Crystal record: Dy2Co2Pb (P4/mbm)

The starting structure is that of Er2Pd2Pb (P4/mbm), with Er replaced by Dy, and Pd replaced by Co.

VASP relaxed the atoms and the lattice in PBE, with PBE PAW potentials (Co, Dy_3, Pb_d), a 520 eV cutoff, Gaussian smearing of 0.1 eV and 7×4×2 k-points along the computed cell's own vectors. The spins are collinear and spin–orbit coupling is left out, so no moment has an orbital part. An atom's moment is the part within a sphere round it, so the atoms' moments needn't add up to the cell's. In a test, such moments on V to Ni lay typically 0.2 to 0.4 μB from measured ordered moments. In a test, a search of spin orders like the one below ended with antiparallel spins for three in four known antiferromagnets, and with parallel ones for seven in eight ferromagnets.

Computing times, on virtual CPUs of a shared Intel Xeon server
Method | k-points | Work | Runs | Total CPU time
PBE (VASP) | 7×4×2 | 1 cell of 20 atoms, relaxed | 15 | 13 h
A total includes any relaxation, mostly from another method's geometry, and further runs for band edges, spin states, other properties or references, whose cells and meshes can differ.

The 4f electrons of Dy are frozen in the core, as in Dy³⁺, so no computed moment includes theirs. By Hund's rules the free ion has 10 μB, from spin and orbit together, and a crystal's field can lower that. The PBE formation energy is against the pure elements, each relaxed by the same method, and has no fitted corrections. In a test on known compounds, such values lay typically 0.05 eV per atom from measured enthalpies, and over 0.18 in one case of ten. It doesn't show whether the crystal is stable against other compounds.

Net spin moment of the 20-atom cell, without the 4f electrons of Dy: PBE gives 0.00 μB
Formation energy: PBE gives −0.248 eV/atom
Volume: PBE gives 20.53 Å³ per atom

In PBE the state given has antiparallel spins that cancel, and no gap or one of under 0.1 eV. Its spins started with sizes of 2.5 μB on Co. The cell was doubled to hold this order. The crystal was first relaxed from a start with parallel spins, and two other patterns of signs were then tried at that geometry. The lower lay 8 meV per atom of Co below the first state, so it was relaxed in its turn and is the one given. The first had parallel spins, with a net moment of 6.20 μB for this cell. So small a difference leaves the true order open. The relaxation kept the symmetry of the atoms and their starting spins. Any distortions of under 0.02 Å were then averaged out.

The crystal is tetragonal (P4/mbm). Its 20-atom cell in extended XYZ format, in Å:
20
Lattice="0 0 3.7717 7.3778 0 0 0 14.7556 0" pbc="T T T"
Co 0.801 2.888 0
Co 4.49 0.801 0
Co 6.577 4.49 0
Co 2.888 6.577 0
Co 0.801 10.266 0
Co 4.49 8.179 0
Co 6.577 11.867 0
Co 2.888 13.955 0
Dy 1.313 5.002 1.886
Dy 2.376 1.313 1.886
Dy 5.002 6.065 1.886
Dy 6.065 2.376 1.886
Dy 1.313 12.38 1.886
Dy 2.376 8.691 1.886
Dy 5.002 13.442 1.886
Dy 6.065 9.753 1.886
Pb 0 0 0
Pb 3.689 3.689 0
Pb 0 7.378 0
Pb 3.689 11.067 0

Spin moments in μB, without the 4f electrons of Dy, in the same order of atoms:
PBE: 0.96 0.96 0.95 −0.95 −0.96 −0.96 −0.95 0.95 −0.04 −0.16 0.04 −0.16 0.04 0.16 −0.04 0.16 0.00 0.00 0.00 0.00